Relaxed structures: Zr2Ti3NbN6

One point defect at a time was put into Zr2Ti3NbN6: Zr-on-Ti antisite (site 1 of 3); Zr vacancy (site 2 of 2). The perfect cell has 24 atoms. Its lattice was held, and the atoms relaxed.

Zr2Ti3NbN6 (Pm), relaxed in r2SCAN:
{"group": "Pm", "cell": {"a": 5.382, "b": 3.095, "c": 7.625, "beta": 90.18}, "sites": [["N", "1a", 0.1588, 0, 0.1714], ["N", "1a", 0.4974, 0, 0.4858], ["N", "1a", 0.84, 0, 0.8437], ["N", "1b", 0.0005, 0.5, 0.4866], ["N", "1b", 0.3262, 0.5, 0.8355], ["N", "1b", 0.6763, 0.5, 0.1762], ["Nb", "1a", 0.1623, 0, 0.6643], ["Ti", "1a", 0.8443, 0, 0.3264], ["Ti", "1b", 0.0031, 0.5, 0.0001], ["Ti", "1b", 0.3228, 0.5, 0.3409], ["Zr", "1a", 0.4977, 0, 0.0089], ["Zr", "1b", 0.6708, 0.5, 0.6601]]}

Zr2Ti3NbN6 (Pm), relaxed in PBEsol:
{"group": "Pm", "cell": {"a": 5.34, "b": 3.075, "c": 7.566, "beta": 90.13}, "sites": [["N", "1a", 0.0016, 0, 0.4874], ["N", "1a", 0.3238, 0, 0.835], ["N", "1a", 0.6764, 0, 0.1768], ["N", "1b", 0.1582, 0.5, 0.1717], ["N", "1b", 0.4969, 0.5, 0.4853], ["N", "1b", 0.8426, 0.5, 0.8428], ["Nb", "1b", 0.1638, 0.5, 0.6635], ["Ti", "1a", 0.0025, 0, 0.0022], ["Ti", "1a", 0.3246, 0, 0.3382], ["Ti", "1b", 0.8419, 0.5, 0.3282], ["Zr", "1a", 0.6693, 0, 0.6609], ["Zr", "1b", 0.4984, 0.5, 0.0079]]}

A neutral Zr-on-Ti antisite (site 1 of 3) in Zr2Ti3NbN6 (Pm), 24-atom cell, relaxed in r2SCAN:
24
Lattice="0 -6.1909 0 5.3825 -3.0955 -0.0083 -0.0118 3.0955 7.625" pbc="T T T"
Ti 5.359 -6.191 0
N 3.595 -6.191 1.204
N 0.876 -4.608 1.239
N 0.876 -1.583 1.239
N 3.606 -3.095 1.322
Nb 4.489 -7.63 2.572
Nb 4.489 -4.752 2.572
Zr 1.782 -3.095 2.604
Zr 1.783 0 2.598
N 2.7 -4.647 3.918
N 5.345 -3.095 3.853
N 2.7 -1.544 3.918
N 0.025 -3.095 3.965
Ti 3.622 -6.191 4.993
Ti 3.638 -3.095 5.059
Ti 0.852 -1.528 5.108
Ti 0.852 1.528 5.108
N 1.785 -3.095 6.243
N 4.497 -4.6 6.273
N 4.497 -1.591 6.273
N 1.73 0 6.271
Zr 5.354 -6.191 7.577
Zr 2.684 -4.647 7.554
Zr 2.684 -1.544 7.554

A neutral Zr-on-Ti antisite (site 1 of 3) in Zr2Ti3NbN6 (Pm), 24-atom cell, relaxed in PBEsol:
24
Lattice="0 -6.1504 0 5.3404 -3.0752 -0.0059 -0.0082 3.0752 7.5663" pbc="T T T"
N 3.594 -6.15 1.22
N 0.86 -4.574 1.232
N 0.86 -1.576 1.232
N 3.579 -3.075 1.311
Nb 4.453 -7.622 2.558
Nb 4.453 -4.679 2.558
Zr 1.768 -3.075 2.583
Zr 1.774 0 2.571
N 5.309 -3.075 3.837
N 2.682 -4.617 3.892
N 0.003 -3.075 3.914
N 2.682 -1.533 3.892
Ti 3.584 -6.15 4.983
Ti 3.601 -3.075 5.021
Ti 0.854 -1.519 5.057
Ti 0.854 1.519 5.057
N 4.467 -4.568 6.223
N 1.774 -3.075 6.186
N 4.467 -1.583 6.223
N 1.719 0 6.221
Zr 5.32 -6.15 7.52
Zr 2.666 -4.615 7.506
Zr 2.666 -1.535 7.506
Ti 5.318 -3.075 7.551

A neutral Zr vacancy (site 2 of 2) in Zr2Ti3NbN6 (Pm), 24-atom cell, relaxed in r2SCAN:
23
Lattice="0 -6.1909 0 5.3825 -3.0955 -0.0083 -0.0118 3.0955 7.625" pbc="T T T"
N 0.85 -1.548 1.181
N 3.663 -6.221 1.271
N 0.764 -4.643 1.261
N 3.663 -3.065 1.271
Zr 1.796 -6.164 2.504
Nb 4.469 -4.643 2.494
Zr 1.796 -3.123 2.504
Nb 4.472 -1.548 2.678
N 2.71 -4.643 3.893
N -0.001 -3.053 3.904
N 2.659 -1.548 3.924
N -0.001 -0.042 3.904
Ti 0.845 1.548 5.033
Ti 3.621 -3.028 5.095
Ti 3.621 -0.068 5.095
Ti 0.962 -1.548 5.213
N 1.703 -3.147 6.249
N 1.703 0.051 6.249
N 4.535 -4.643 6.331
N 4.565 -1.548 6.276
Zr 2.683 -4.643 7.538
Ti 5.328 -3.08 7.612
Ti 5.328 -0.016 7.612

A neutral Zr vacancy (site 2 of 2) in Zr2Ti3NbN6 (Pm), 24-atom cell, relaxed in PBEsol:
23
Lattice="0 -6.1504 0 5.3404 -3.0752 -0.0059 -0.0082 3.0752 7.5663" pbc="T T T"
N 0.767 -4.613 1.236
N 0.834 -1.538 1.174
N 3.638 -6.172 1.262
N 3.638 -3.054 1.262
Zr 1.78 -6.127 2.491
Nb 4.437 -4.613 2.492
Zr 1.78 -3.099 2.491
Nb 4.443 -1.538 2.638
N 5.332 -6.114 3.87
N 2.695 -4.613 3.87
N 5.332 -3.111 3.87
N 2.651 -1.538 3.895
Ti 0.847 1.538 4.992
Ti 3.583 -3.015 5.072
Ti 0.941 -1.538 5.149
Ti 3.583 -0.06 5.072
N 1.697 -3.117 6.209
N 4.521 -1.538 6.242
N 1.697 0.042 6.209
N 4.501 -4.613 6.278
Zr 2.668 -4.613 7.495
Ti 5.305 -3.061 7.537
Ti 5.305 -0.014 7.537
